Relaxed structures: Ni3Sn2S2

The amount of As in Ni3Sn2S2 was varied, by putting it in place of one Sn atom (8-fold site) in cells of 28 and 14 atoms. In each cell the atoms and the lattice relaxed.

As substituting for Sn (8-fold site) in Ni3Sn2S2 (R-3m), 12.5% As, relaxed in PBEsol (VASP):
{"group": "R-3m", "cell": {"a": 10.799, "c": 12.95}, "sites": [["As", "3a", 0, 0, 0], ["Ni", "18f", 0, 0.2429, 0], ["Ni", "18h", 0.0836, 0.1672, 0.6685], ["S", "6c", 0, 0, 0.2149], ["S", "18h", 0.0002, 0.5001, 0.2183], ["Sn", "3b", 0, 0, 0.5], ["Sn", "9d", 0, 0.5, 0.5], ["Sn", "9e", 0, 0.5, 0]]}

As substituting for Sn (8-fold site) in Ni3Sn2S2 (R-3m), 25% As, relaxed in PBEsol (VASP):
{"group": "R32", "cell": {"a": 5.402, "c": 25.72}, "sites": [["As", "3a", 0, 0, 0], ["Ni", "9d", 0, 0.4423, 0], ["Ni", "9e", 0, 0.5013, 0.5], ["S", "6c", 0, 0, 0.1079], ["S", "6c", 0, 0, 0.39], ["Sn", "3b", 0, 0, 0.5], ["Sn", "6c", 0, 0, 0.2501]]}
